Relaxed structures: La3YSb4

In La3YSb4, a fraction x of the Sb atoms was replaced by Bi. Every composition used one cell of 8 atoms with 4 of these sites, and the atoms and the lattice relaxed.

La3YSb4 (Cmmm), relaxed in PBEsol (VASP):
{"group": "Cmmm", "cell": {"a": 9.005, "b": 12.739, "c": 4.509}, "sites": [["La", "2a", 0, 0, 0], ["La", "4f", 0.25, 0.25, 0.5], ["Sb", "4h", 0.2414, 0.5, 0.5], ["Sb", "4i", 0, 0.2544, 0], ["Y", "2b", 0, 0.5, 0]]}

La3YBiSb3 (Amm2), relaxed in PBEsol (VASP):
{"group": "Amm2", "cell": {"a": 4.526, "b": 12.797, "c": 9.041}, "sites": [["Bi", "2b", 0.5, 0, 0.2587], ["La", "2a", 0, 0, 0.9968], ["La", "4e", 0.5, 0.2484, 0.7497], ["Sb", "2b", 0.5, 0, 0.7416], ["Sb", "4d", 0, 0.2456, 0.4999], ["Y", "2a", 0, 0, 0.5037]]}

La3YBi2Sb2 (Cmmm), relaxed in PBEsol (VASP):
{"group": "Cmmm", "cell": {"a": 9.084, "b": 12.838, "c": 4.549}, "sites": [["Bi", "4i", 0, 0.2543, 0], ["La", "2a", 0, 0, 0], ["La", "4f", 0.25, 0.25, 0.5], ["Sb", "4h", 0.2415, 0.5, 0.5], ["Y", "2b", 0, 0.5, 0]]}

La3YBi3Sb (Amm2), relaxed in PBEsol (VASP):
{"group": "Amm2", "cell": {"a": 4.566, "b": 12.896, "c": 9.12}, "sites": [["Bi", "2b", 0.5, 0, 0.7415], ["Bi", "4d", 0, 0.2458, 0.5001], ["La", "2a", 0, 0, 0.0033], ["La", "4e", 0.5, 0.2484, 0.2503], ["Sb", "2b", 0.5, 0, 0.2583], ["Y", "2a", 0, 0, 0.4962]]}

La3YBi4 (Cmmm), relaxed in PBEsol (VASP):
{"group": "Cmmm", "cell": {"a": 9.154, "b": 12.955, "c": 4.585}, "sites": [["Bi", "4h", 0.2418, 0.5, 0.5], ["Bi", "4i", 0, 0.2541, 0], ["La", "2a", 0, 0, 0], ["La", "4f", 0.25, 0.25, 0.5], ["Y", "2b", 0, 0.5, 0]]}
